Relaxed structures: Cd3Zn3SSe5

In Cd3Zn3SSe5, every Zn atom was replaced by Be, Mg or Hg. Each began in the structure of Cd3Zn3SSe5, and the atoms and the lattice relaxed within its symmetry.

Cd3Zn3SSe5 (Cm), relaxed in PBEsol (GPAW):
{"group": "Cm", "cell": {"a": 21.446, "b": 4.088, "c": 6.712, "beta": 90.0}, "sites": [["Cd", "2a", 0.2201, 0, 0.9965], ["Cd", "2a", 0.2785, 0.5, 0.5141], ["Cd", "2a", 0.39, 0.5, 0.0006], ["S", "2a", 0.2787, 0.5, 0.888], ["Se", "2a", 0.0562, 0.5, 0.3648], ["Se", "2a", 0.105, 0, 0.8648], ["Se", "2a", 0.2145, 0, 0.3864], ["Se", "2a", 0.3949, 0.5, 0.3904], ["Se", "2a", 0.4508, 0, 0.8597], ["Zn", "2a", 0.0557, 0.5, 0.9965], ["Zn", "2a", 0.1061, 0, 0.4978], ["Zn", "2a", 0.4495, 0, 0.4956]]}

Cd3Zn3SSe5 (Cm), relaxed in r2SCAN (VASP):
{"group": "Cm", "cell": {"a": 21.652, "b": 4.121, "c": 6.761, "beta": 90.0}, "sites": [["Cd", "2a", 0.2195, 0, 0.997], ["Cd", "2a", 0.2787, 0.5, 0.5139], ["Cd", "2a", 0.3903, 0.5, 0.0008], ["S", "2a", 0.2788, 0.5, 0.889], ["Se", "2a", 0.0562, 0.5, 0.3639], ["Se", "2a", 0.1045, 0, 0.8642], ["Se", "2a", 0.214, 0, 0.3878], ["Se", "2a", 0.3954, 0.5, 0.3915], ["Se", "2a", 0.4511, 0, 0.8589], ["Zn", "2a", 0.0554, 0.5, 0.9953], ["Zn", "2a", 0.1059, 0, 0.4974], ["Zn", "2a", 0.45, 0, 0.4955]]}

Cd3Be3SSe5 (Cm), relaxed in PBEsol (GPAW):
{"group": "Cm", "cell": {"a": 20.935, "b": 3.867, "c": 6.39, "beta": 90.02}, "sites": [["Be", "2a", 0.0549, 0.5, 0.01], ["Be", "2a", 0.1011, 0, 0.5051], ["Be", "2a", 0.4551, 0, 0.504], ["Cd", "2a", 0.2135, 0, 0.0049], ["Cd", "2a", 0.2801, 0.5, 0.4903], ["Cd", "2a", 0.395, 0.5, 0.9943], ["S", "2a", 0.2816, 0.5, 0.1006], ["Se", "2a", 0.0548, 0.5, 0.6433], ["Se", "2a", 0.0977, 0, 0.1456], ["Se", "2a", 0.2037, 0, 0.6007], ["Se", "2a", 0.4027, 0.5, 0.591], ["Se", "2a", 0.4597, 0, 0.155]]}

Cd3Be3SSe5 (Cm), relaxed in r2SCAN (VASP):
{"group": "Cm", "cell": {"a": 21.171, "b": 3.896, "c": 6.432, "beta": 90.01}, "sites": [["Be", "2a", 0.0543, 0.5, 0.0116], ["Be", "2a", 0.1013, 0, 0.5052], ["Be", "2a", 0.4557, 0, 0.5029], ["Cd", "2a", 0.2129, 0, 0.0052], ["Cd", "2a", 0.2803, 0.5, 0.4915], ["Cd", "2a", 0.3951, 0.5, 0.9946], ["S", "2a", 0.2817, 0.5, 0.0997], ["Se", "2a", 0.0546, 0.5, 0.6434], ["Se", "2a", 0.0975, 0, 0.1459], ["Se", "2a", 0.2032, 0, 0.5994], ["Se", "2a", 0.4033, 0.5, 0.5903], ["Se", "2a", 0.46, 0, 0.1552]]}

Cd3Mg3SSe5 (Cm), relaxed in HSE06 (VASP):
{"group": "Cm", "cell": {"a": 22.073, "b": 4.256, "c": 6.904, "beta": 90.01}, "sites": [["Cd", "2a", 0.2233, 0, 0.0039], ["Cd", "2a", 0.278, 0.5, 0.4874], ["Cd", "2a", 0.3875, 0.5, 0.0024], ["Mg", "2a", 0.056, 0.5, 0.0026], ["Mg", "2a", 0.1091, 0, 0.503], ["Mg", "2a", 0.446, 0, 0.5042], ["S", "2a", 0.2776, 0.5, 0.1171], ["Se", "2a", 0.0559, 0.5, 0.6286], ["Se", "2a", 0.109, 0, 0.1289], ["Se", "2a", 0.2197, 0, 0.6182], ["Se", "2a", 0.3912, 0.5, 0.6171], ["Se", "2a", 0.4466, 0, 0.1314]]}

Cd3Mg3SSe5 (Cm), relaxed in PBEsol (GPAW):
{"group": "Cm", "cell": {"a": 21.901, "b": 4.23, "c": 6.861, "beta": 90.02}, "sites": [["Cd", "2a", 0.2243, 0, 0.0039], ["Cd", "2a", 0.2779, 0.5, 0.4864], ["Cd", "2a", 0.3866, 0.5, 0.0029], ["Mg", "2a", 0.0561, 0.5, 0.0023], ["Mg", "2a", 0.1099, 0, 0.5029], ["Mg", "2a", 0.4451, 0, 0.5044], ["S", "2a", 0.2773, 0.5, 0.1182], ["Se", "2a", 0.0559, 0.5, 0.6272], ["Se", "2a", 0.1103, 0, 0.1275], ["Se", "2a", 0.2211, 0, 0.6199], ["Se", "2a", 0.3901, 0.5, 0.6197], ["Se", "2a", 0.4455, 0, 0.1296]]}

Cd3Mg3SSe5 (Cm), relaxed in r2SCAN (VASP):
{"group": "Cm", "cell": {"a": 22.037, "b": 4.252, "c": 6.902, "beta": 90.01}, "sites": [["Cd", "2a", 0.1126, 0, 0.9975], ["Cd", "2a", 0.2218, 0, 0.5127], ["Cd", "2a", 0.2768, 0.5, 0.9962], ["Mg", "2a", 0.054, 0.5, 0.4956], ["Mg", "2a", 0.3909, 0.5, 0.4974], ["Mg", "2a", 0.4439, 0, 0.998], ["S", "2a", 0.2225, 0, 0.8829], ["Se", "2a", 0.0532, 0.5, 0.868], ["Se", "2a", 0.1086, 0, 0.3827], ["Se", "2a", 0.2804, 0.5, 0.3818], ["Se", "2a", 0.3912, 0.5, 0.871], ["Se", "2a", 0.444, 0, 0.3715]]}

Cd3Hg3SSe5 (Cm), relaxed in PBEsol (GPAW):
{"group": "Cm", "cell": {"a": 22.285, "b": 4.291, "c": 7.011, "beta": 90.01}, "sites": [["Cd", "2a", 0.227, 0, 0.0034], ["Cd", "2a", 0.2772, 0.5, 0.4833], ["Cd", "2a", 0.3843, 0.5, 0.0046], ["Hg", "2a", 0.0555, 0.5, 0.0038], ["Hg", "2a", 0.113, 0, 0.5032], ["Hg", "2a", 0.4429, 0, 0.501], ["S", "2a", 0.2767, 0.5, 0.1223], ["Se", "2a", 0.0551, 0.5, 0.6244], ["Se", "2a", 0.1147, 0, 0.1235], ["Se", "2a", 0.2256, 0, 0.6256], ["Se", "2a", 0.386, 0.5, 0.6282], ["Se", "2a", 0.4419, 0, 0.1216]]}

Cd3Hg3SSe5 (Cm), relaxed in r2SCAN (VASP):
{"group": "Cm", "cell": {"a": 22.479, "b": 4.332, "c": 7.075, "beta": 90.01}, "sites": [["Cd", "2a", 0.1152, 0, 0.9959], ["Cd", "2a", 0.2228, 0, 0.5166], ["Cd", "2a", 0.2733, 0.5, 0.997], ["Hg", "2a", 0.0566, 0.5, 0.4983], ["Hg", "2a", 0.3875, 0.5, 0.497], ["Hg", "2a", 0.4446, 0, 0.9956], ["S", "2a", 0.2231, 0, 0.8784], ["Se", "2a", 0.0579, 0.5, 0.8773], ["Se", "2a", 0.1136, 0, 0.3728], ["Se", "2a", 0.2749, 0.5, 0.3752], ["Se", "2a", 0.3857, 0.5, 0.8761], ["Se", "2a", 0.4448, 0, 0.3748]]}
